Computed properties of AgLaI4 (Pmc21)

AgLaI4 was derived from NaLaI4 (Pmc21; itself made from SrI2 by substitution) by replacing Na by Ag.

Method
The geometry is from LDA (VASP, 520 eV cutoff) under symmetry constraints. Single-point runs followed with the hybrid HSE06@PBE (GPAW). Values from the machine-learned potential PET-MAD-S 1.6 follow a separate relaxation.

Computing times, on virtual CPUs of a shared server
Method | k-points | One run
LDA (VASP) | 5×3×2 | not given
SCAN (VASP) | 5×3×2 | not given
HSE06@PBE (GPAW) | 3×2×1 | 4.5 min on 4 CPUs
PET-MAD-S 1.6 | n/a | under 1 s on 1 CPU
One run is the wall time to compute the 12-atom cell from scratch, at fixed geometry with those k-points, plus any analysis of its bands, orbitals and charges, which differs between methods.

An atom moved by 0.8 Å as the cell relaxed, so its bonds may not be those that it was built with. Spin-orbit coupling is left out of the properties listed below, though the crystal holds I. The formation energy's elemental references include the I2 molecule. In LDA, the conduction edge lies off the points of symmetry and was only roughly located, which at times puts the electron mass 10% or more off.

Structure
The crystal is orthorhombic (Pmc21). Its primitive cell in extended XYZ format, in Å:
12
Lattice="4.7136 0 0 0 7.9195 0 0 0 11.9002" pbc="T T T"
Ag 2.357 2.961 4.032
Ag 2.357 4.958 9.983
I 0 0.289 4.93
I 0 4.435 4.005
I 2.357 1.254 1.852
I 0 3.485 9.955
I 0 7.63 10.88
I 2.357 5.178 0.94
I 2.357 6.665 7.803
I 2.357 2.741 6.89
La 0 6.983 2.091
La 0 0.936 8.041

Properties
Method | Band gap (eV) | Formation energy (eV/atom) | Volume per atom (Å³) | Harmonic-mean electron mass (m_e)
LDA | 1.74 | −1.338 | 37.02 | 0.902
HSE06@PBE | 2.92 | n/a | n/a | n/a
PET-MAD-S 1.6 | n/a | −1.381 | 39.63 | n/a

In LDA the gap is indirect; the valence edge is mainly I p and Ag d. LDA in the program GPAW has no result, as it didn't converge within the allowed steps. RevPBE in the program GPAW has no result, as it didn't converge within the allowed steps.

Stability
At 0 K, PET-MAD-S 1.6 finds it unstable against strain.